Relaxed structures: NiSiAs

In NiSiAs, one Si atom in 8 was replaced by Ga or Sn. All runs used one cell of 24 atoms, in which the atoms and the lattice relaxed.

Ga substituting for Si in NiSiAs (F-43m), 1 in 8, relaxed in PBEsol (VASP):
{"group": "F-43m", "cell": {"a": 11.267}, "sites": [["As", "4c", 0.25, 0.25, 0.25], ["As", "4d", 0.25, 0.25, 0.75], ["As", "24f", 0, 0, 0.2492], ["Ga", "4a", 0, 0, 0], ["Ni", "16e", 0.1246, 0.1246, 0.6246], ["Ni", "16e", 0.1281, 0.1281, 0.1281], ["Si", "4b", 0, 0, 0.5], ["Si", "24g", 0, 0.25, 0.25]]}

Sn substituting for Si in NiSiAs (F-43m), 1 in 8, relaxed in PBEsol (VASP):
{"group": "F-43m", "cell": {"a": 11.364}, "sites": [["As", "4c", 0.25, 0.25, 0.25], ["As", "4d", 0.25, 0.25, 0.75], ["As", "24f", 0, 0, 0.2549], ["Ni", "16e", 0.1249, 0.1249, 0.6249], ["Ni", "16e", 0.131, 0.131, 0.131], ["Si", "4b", 0, 0, 0.5], ["Si", "24g", 0, 0.25, 0.25], ["Sn", "4a", 0, 0, 0]]}
